Relaxed structures: Ru4Pt

Biaxial strain was applied to Ru4Pt in the (0001) plane. Positive strain is tensile. The atoms and the rest of the lattice relaxed, so that the only stress is the imposed one.

Ru4Pt (P-3m1), relaxed in r2SCAN (VASP):
{"group": "P-3m1", "cell": {"a": 2.716, "c": 21.804}, "sites": [["Pt", "2d", "1/3", "2/3", 0.444], ["Ru", "2d", "1/3", "2/3", 0.0485], ["Ru", "2d", "1/3", "2/3", 0.2449], ["Ru", "2d", "1/3", "2/3", 0.6601], ["Ru", "2d", "1/3", "2/3", 0.853]]}

Ru4Pt (P-3m1), -1% biaxial strain in the (0001) plane, relaxed in r2SCAN (VASP):
{"group": "P-3m1", "cell": {"a": 2.689, "c": 21.971}, "sites": [["Pt", "2d", "1/3", "2/3", 0.4436], ["Ru", "2d", "1/3", "2/3", 0.0485], ["Ru", "2d", "1/3", "2/3", 0.2444], ["Ru", "2d", "1/3", "2/3", 0.6609], ["Ru", "2d", "1/3", "2/3", 0.8533]]}

Ru4Pt (P-3m1), -1% biaxial strain in the (0001) plane, relaxed in PBE (VASP):
{"group": "P-3m1", "cell": {"a": 2.704, "c": 22.077}, "sites": [["Pt", "2d", "1/3", "2/3", 0.4437], ["Ru", "2d", "1/3", "2/3", 0.0485], ["Ru", "2d", "1/3", "2/3", 0.2444], ["Ru", "2d", "1/3", "2/3", 0.6607], ["Ru", "2d", "1/3", "2/3", 0.8533]]}

Ru4Pt (P-3m1), -2% biaxial strain in the (0001) plane, relaxed in r2SCAN (VASP):
{"group": "P-3m1", "cell": {"a": 2.662, "c": 22.126}, "sites": [["Pt", "2d", "1/3", "2/3", 0.4433], ["Ru", "2d", "1/3", "2/3", 0.0485], ["Ru", "2d", "1/3", "2/3", 0.244], ["Ru", "2d", "1/3", "2/3", 0.6614], ["Ru", "2d", "1/3", "2/3", 0.8535]]}

Ru4Pt (P-3m1), -2% biaxial strain in the (0001) plane, relaxed in PBE (VASP):
{"group": "P-3m1", "cell": {"a": 2.676, "c": 22.231}, "sites": [["Pt", "2d", "1/3", "2/3", 0.4434], ["Ru", "2d", "1/3", "2/3", 0.0485], ["Ru", "2d", "1/3", "2/3", 0.2441], ["Ru", "2d", "1/3", "2/3", 0.6613], ["Ru", "2d", "1/3", "2/3", 0.8535]]}

Ru4Pt (P-3m1), -3% biaxial strain in the (0001) plane, relaxed in r2SCAN (VASP):
{"group": "P-3m1", "cell": {"a": 2.635, "c": 22.268}, "sites": [["Pt", "2d", "1/3", "2/3", 0.4431], ["Ru", "2d", "1/3", "2/3", 0.0484], ["Ru", "2d", "1/3", "2/3", 0.2438], ["Ru", "2d", "1/3", "2/3", 0.6617], ["Ru", "2d", "1/3", "2/3", 0.8536]]}

Ru4Pt (P-3m1), -3% biaxial strain in the (0001) plane, relaxed in PBE (VASP):
{"group": "P-3m1", "cell": {"a": 2.649, "c": 22.371}, "sites": [["Pt", "2d", "1/3", "2/3", 0.4431], ["Ru", "2d", "1/3", "2/3", 0.0485], ["Ru", "2d", "1/3", "2/3", 0.2439], ["Ru", "2d", "1/3", "2/3", 0.6616], ["Ru", "2d", "1/3", "2/3", 0.8536]]}

Ru4Pt (P-3m1), -3% biaxial strain in the (0001) plane, other dimensions held, relaxed in r2SCAN (VASP):
{"group": "P-3m1", "cell": {"a": 2.635, "c": 21.804}, "sites": [["Pt", "2d", "1/3", "2/3", 0.4441], ["Ru", "2d", "1/3", "2/3", 0.0486], ["Ru", "2d", "1/3", "2/3", 0.2446], ["Ru", "2d", "1/3", "2/3", 0.6603], ["Ru", "2d", "1/3", "2/3", 0.8532]]}

Ru4Pt (P-3m1), -3% biaxial strain in the (0001) plane, other dimensions held, relaxed in PBE (VASP):
{"group": "P-3m1", "cell": {"a": 2.649, "c": 21.914}, "sites": [["Pt", "2d", "1/3", "2/3", 0.4441], ["Ru", "2d", "1/3", "2/3", 0.0486], ["Ru", "2d", "1/3", "2/3", 0.2446], ["Ru", "2d", "1/3", "2/3", 0.6602], ["Ru", "2d", "1/3", "2/3", 0.8531]]}
